Relaxed structures: MgTe

In MgTe, one Te atom in 18 was replaced by As, Se or Sb. All runs used one cell of 36 atoms, in which the atoms and the lattice relaxed.

Se substituting for Te in MgTe (P63mc), 1 in 18, relaxed in PBEsol (VASP):
{"group": "R3m", "cell": {"a": 13.63, "c": 22.128}, "sites": [["Mg", "3a", 0, 0, 0.2288], ["Mg", "3a", 0, 0, 0.5547], ["Mg", "3a", 0, 0, 0.8881], ["Mg", "9b", 0.2097, 0.1048, 0.3843], ["Mg", "9b", 0.2218, 0.1109, 0.0557], ["Mg", "9b", 0.2219, 0.4438, 0.3876], ["Mg", "18c", 0.0014, 0.3344, 0.2208], ["Se", "3a", 0, 0, 0.3466], ["Te", "3a", 0, 0, 0.0138], ["Te", "3a", 0, 0, 0.6803], ["Te", "9b", 0.2198, 0.1099, 0.1821], ["Te", "9b", 0.2205, 0.1102, 0.5108], ["Te", "9b", 0.2222, 0.1111, 0.8468], ["Te", "18c", 0.0022, 0.3347, 0.0136]]}
